Crystal record: Mg3La3NiPd2 (P-62m)

This crystal was derived from Mg3La3IrPd2 (P-62m) by replacing Ir by Ni.

Method
Structure relaxed by r2SCAN in our DFT code. Also run on that structure: the hybrid HSE06 (our DFT code) and the hybrid HISS+SOC (our DFT code). Relaxed separately: PBEsol (our DFT code).

Computing times, on virtual CPUs of a shared AMD EPYC server
Method | k-points | One run
r2SCAN (our DFT code) | 5×5×8 | 2 min on 1 CPU
r2SCAN (VASP) | 5×5×8 | not given
PBEsol (our DFT code) | 5×5×8 | 50 s on 1 CPU
r2SCAN+rVV10 (our DFT code) | 5×5×8 | 72 s on 1 CPU
HSE06 (our DFT code) | 5×5×8 | 2.9 min on 8 CPUs
HISS+SOC (our DFT code) | 5×5×8 | 12 min on 16 CPUs
One run is the wall time to compute the 9-atom cell from scratch, at fixed geometry with those k-points, plus any analysis of its bands, orbitals and charges, which differs between methods.

The properties listed below are for a state with no moment on Ni. HSE06 tends to make a metal's bands too wide and its moments too large, so a GGA is often nearer to measurement. HISS+SOC tends to make a metal's bands too wide and its moments too large, so a GGA is often nearer to measurement. HISS is a doubly range-separated hybrid on PBE, with exact exchange only at middle range. The density of states is a broadened average over interpolated bands, and can be 20% or more from the value at the Fermi level itself.

Structure
{"space_group": "P-62m (No. 189)", "abc_angstrom": [7.69, 7.69, 4.132], "angles": [90, 90, 120], "sites": [["Mg", "3g", 0, 0.2296, 0.5], ["Pd", "2d", 0.3333, 0.6667, 0.5], ["La", "3f", 0, 0.5885, 0], ["Ni", "1a", 0, 0, 0]]}

Properties
Property | r2SCAN | HSE06 | PBEsol | HISS+SOC
Formation energy (eV/atom) | −0.512 | n/a | −0.486 | n/a
Volume per atom (Å³) | 23.52 | n/a | 22.61 | n/a
Density of states at E_F (states/eV per atom) | 0.74 | 0.61 | 0.75 | 0.60

It has no band gap in r2SCAN. It has none in HSE06 or HISS+SOC either.

Stability
At 0 K, the machine-learned potential PET-OMat-S finds no imaginary vibration in a supercell of 18 atoms.